Relaxed structures: Cs3AlF6

A uniaxial stress strained Cs3AlF6 along [111]. Positive strain is tensile. The atoms and the rest of the lattice relaxed, so that the only stress is the imposed one.

Cs3AlF6 (Fm-3m), relaxed in RPBE (SIESTA):
{"group": "Fm-3m", "cell": {"a": 9.612}, "sites": [["Al", "4a", 0, 0, 0], ["Cs", "4b", 0, 0, 0.5], ["Cs", "8c", 0.25, 0.25, 0.25], ["F", "24e", 0, 0, 0.1958]]}

Cs3AlF6 (Fm-3m), -1% uniaxial strain along [111], relaxed in PBEsol (our DFT code):
{"group": "R-3m", "cell": {"a": 6.548, "c": 15.808}, "sites": [["Al", "3a", 0, 0, 0], ["Cs", "3b", 0, 0, 0.5], ["Cs", "6c", 0, 0, 0.2489], ["F", "18h", 0.0704, 0.5352, 0.7334]]}

Cs3AlF6 (Fm-3m), -1% uniaxial strain along [111], relaxed in PBE (GPAW):
{"group": "R-3m", "cell": {"a": 6.695, "c": 16.167}, "sites": [["Al", "3a", 0, 0, 0], ["Cs", "3b", 0, 0, 0.5], ["Cs", "6c", 0, 0, 0.2488], ["F", "18h", 0.0724, 0.5362, 0.7329]]}

Cs3AlF6 (Fm-3m), -1% uniaxial strain along [111], relaxed in r2SCAN (our DFT code):
{"group": "R-3m", "cell": {"a": 6.578, "c": 15.885}, "sites": [["Al", "3a", 0, 0, 0], ["Cs", "3b", 0, 0, 0.5], ["Cs", "6c", 0, 0, 0.2491], ["F", "18h", 0.0727, 0.5364, 0.7328]]}

Cs3AlF6 (Fm-3m), -1% uniaxial strain along [111], relaxed in RPBE (SIESTA):
{"group": "R-3m", "cell": {"a": 6.828, "c": 16.479}, "sites": [["Al", "3a", 0, 0, 0], ["Cs", "3b", 0, 0, 0.5], ["Cs", "6c", 0, 0, 0.2484], ["F", "18h", 0.0736, 0.5368, 0.7326]]}

Cs3AlF6 (Fm-3m), +1% uniaxial strain along [111], relaxed in PBEsol (our DFT code):
{"group": "R-3m", "cell": {"a": 6.489, "c": 16.128}, "sites": [["Al", "3a", 0, 0, 0], ["Cs", "3b", 0, 0, 0.5], ["Cs", "6c", 0, 0, 0.2516], ["F", "18h", 0.0678, 0.5339, 0.732]]}

Cs3AlF6 (Fm-3m), +1% uniaxial strain along [111], relaxed in PBE (GPAW):
{"group": "R-3m", "cell": {"a": 6.638, "c": 16.494}, "sites": [["Al", "3a", 0, 0, 0], ["Cs", "3b", 0, 0, 0.5], ["Cs", "6c", 0, 0, 0.2517], ["F", "18h", 0.0698, 0.5349, 0.7315]]}

Cs3AlF6 (Fm-3m), +1% uniaxial strain along [111], relaxed in r2SCAN (our DFT code):
{"group": "R-3m", "cell": {"a": 6.523, "c": 16.206}, "sites": [["Al", "3a", 0, 0, 0], ["Cs", "3b", 0, 0, 0.5], ["Cs", "6c", 0, 0, 0.2512], ["F", "18h", 0.0703, 0.5351, 0.7315]]}

Cs3AlF6 (Fm-3m), +1% uniaxial strain along [111], relaxed in RPBE (SIESTA):
{"group": "R-3m", "cell": {"a": 6.768, "c": 16.812}, "sites": [["Al", "3a", 0, 0, 0], ["Cs", "3b", 0, 0, 0.5], ["Cs", "6c", 0, 0, 0.2518], ["F", "18h", 0.0711, 0.5355, 0.7312]]}

Cs3AlF6 (Fm-3m), +2% uniaxial strain along [111], relaxed in PBEsol (our DFT code):
{"group": "R-3m", "cell": {"a": 6.461, "c": 16.287}, "sites": [["Al", "3a", 0, 0, 0], ["Cs", "3b", 0, 0, 0.5], ["Cs", "6c", 0, 0, 0.2535], ["F", "18h", 0.0664, 0.5332, 0.7313]]}

Cs3AlF6 (Fm-3m), +2% uniaxial strain along [111], relaxed in PBE (GPAW):
{"group": "R-3m", "cell": {"a": 6.609, "c": 16.657}, "sites": [["Al", "3a", 0, 0, 0], ["Cs", "3b", 0, 0, 0.5], ["Cs", "6c", 0, 0, 0.2535], ["F", "18h", 0.0685, 0.5342, 0.7308]]}

Cs3AlF6 (Fm-3m), +2% uniaxial strain along [111], relaxed in r2SCAN (our DFT code):
{"group": "R-3m", "cell": {"a": 6.496, "c": 16.366}, "sites": [["Al", "3a", 0, 0, 0], ["Cs", "3b", 0, 0, 0.5], ["Cs", "6c", 0, 0, 0.2527], ["F", "18h", 0.069, 0.5345, 0.7308]]}

Cs3AlF6 (Fm-3m), +2% uniaxial strain along [111], relaxed in RPBE (SIESTA):
{"group": "R-3m", "cell": {"a": 6.735, "c": 16.978}, "sites": [["Al", "3a", 0, 0, 0], ["Cs", "3b", 0, 0, 0.5], ["Cs", "6c", 0, 0, 0.254], ["F", "18h", 0.0696, 0.5348, 0.7305]]}

Cs3AlF6 (Fm-3m), +2% uniaxial strain along [111], other dimensions held, relaxed in PBEsol (our DFT code):
{"group": "R-3m", "cell": {"a": 6.519, "c": 16.287}, "sites": [["Al", "3a", 0, 0, 0], ["Cs", "3b", 0, 0, 0.5], ["Cs", "6c", 0, 0, 0.2528], ["F", "18h", 0.0682, 0.5341, 0.7314]]}

Cs3AlF6 (Fm-3m), +2% uniaxial strain along [111], other dimensions held, relaxed in PBE (GPAW):
{"group": "R-3m", "cell": {"a": 6.667, "c": 16.657}, "sites": [["Al", "3a", 0, 0, 0], ["Cs", "3b", 0, 0, 0.5], ["Cs", "6c", 0, 0, 0.2528], ["F", "18h", 0.0703, 0.5351, 0.731]]}

Cs3AlF6 (Fm-3m), +2% uniaxial strain along [111], other dimensions held, relaxed in r2SCAN (our DFT code):
{"group": "R-3m", "cell": {"a": 6.55, "c": 16.366}, "sites": [["Al", "3a", 0, 0, 0], ["Cs", "3b", 0, 0, 0.5], ["Cs", "6c", 0, 0, 0.2521], ["F", "18h", 0.0707, 0.5354, 0.7309]]}

Cs3AlF6 (Fm-3m), +2% uniaxial strain along [111], other dimensions held, relaxed in RPBE (SIESTA):
{"group": "R-3m", "cell": {"a": 6.795, "c": 16.978}, "sites": [["Al", "3a", 0, 0, 0], ["Cs", "3b", 0, 0, 0.5], ["Cs", "6c", 0, 0, 0.253], ["F", "18h", 0.0714, 0.5357, 0.7307]]}
